Relaxed structures: AuAg3

Films of AuAg3 with (0001) faces were cut to different thicknesses. Each has the bulk's composition, and bare surfaces. The in-plane lattice was held at the bulk's, and all atoms relaxed.

The (0001) surface of AuAg3 (P63/mmc), 7.1 Å film, relaxed in PBEsol (VASP):
12
Lattice="5.7359 0 0 -2.868 4.9674 0 0 0 17.7061" pbc="T T F"
Ag 1.432 0.827 6.502
Ag 4.304 0.827 6.502
Au 0 3.312 6.516
Ag 2.868 3.314 6.502
Ag 0 1.646 8.853
Au 2.868 1.656 8.853
Ag -1.442 4.144 8.853
Ag 1.442 4.144 8.853
Ag 1.432 0.827 11.204
Ag 4.304 0.827 11.204
Au 0 3.312 11.191
Ag 2.868 3.314 11.204
